Y4CS2 (Cmmm)

The starting structure is a calculated one from the Alexandria database (agm005850028).

r2SCAN: meta-GGA DFT (our DFT code), gave the structure
HSE06: hybrid DFT (our DFT code), relaxed for itself
PBEsol: plane-wave DFT (our DFT code), relaxed for itself

Computing times, on virtual CPUs of a shared AMD EPYC server
Method | k-points | One run
r2SCAN (our DFT code) | 6×6×10 | 60 s on 1 CPU
PBEsol (our DFT code) | 6×6×10 | 36 s on 1 CPU
MS-B86bl (VASP) | 6×6×10 | not given
r2SCAN+SOC (our DFT code) | 6×6×10 | 56 s on 2 CPUs
HSE06 (our DFT code) | 5×5×8 | 41 s on 4 CPUs
HSE03 (our DFT code) | 5×5×8 | 36 s on 4 CPUs
One run is the wall time to compute the 7-atom cell from scratch, at fixed geometry with those k-points, plus any analysis of its bands, orbitals and charges, which differs between methods.

The formation energy's elemental references include diamond-cubic C and the S8 molecule. The resistivity is only the part that phonons cause in a perfect, ordered crystal, by the Boltzmann equation with harmonic phonons and no thermal expansion. In tests, half of 74 compounds measured 1.1 to 2 times r2SCAN's value, or 1.2 to 2.1 times PBEsol's, in part from their defects. A quarter measured more, carbides often several times as much, and a few about a third less than was computed. The mean over directions is the inverse of the mean conductivity, and is near a polycrystal's value. HSE06 tends to make a metal's bands too wide and its moments too large, so a GGA is often nearer to measurement.

The crystal is orthorhombic (Cmmm). Its primitive cell in POSCAR format:
Y4CS2
1.0
3.8674 -5.4262 0
3.8674 5.4262 0
0 0 3.7857
C S Y
1 2 4
Direct
0.5 0.5 0.5
0 0.5 0
0.5 0 0
0.2795 0.2795 0
0.7205 0.7205 0
0.7291 0.2709 0.5
0.2709 0.7291 0.5

Property | r2SCAN | HSE06 | PBEsol
Formation energy (eV/atom) | −1.571 | −1.507 | −1.425
Volume per atom (Å³) | 22.70 | 22.47 | 21.93
Resistivity from phonons at 300 K (mean over directions), in μΩ cm | 32.5 | n/a | 30.5
Bulk modulus (GPa) | n/a | n/a | 84

It has no band gap in r2SCAN, and the states at the Fermi level are mainly Y d. It has none in HSE06 or HSE03 either. The machine-learned potential SevenNet-l3i5 disagrees on the bulk modulus, giving 47 GPa.

At 0 K, r2SCAN finds no imaginary vibration in a supercell of 112 atoms.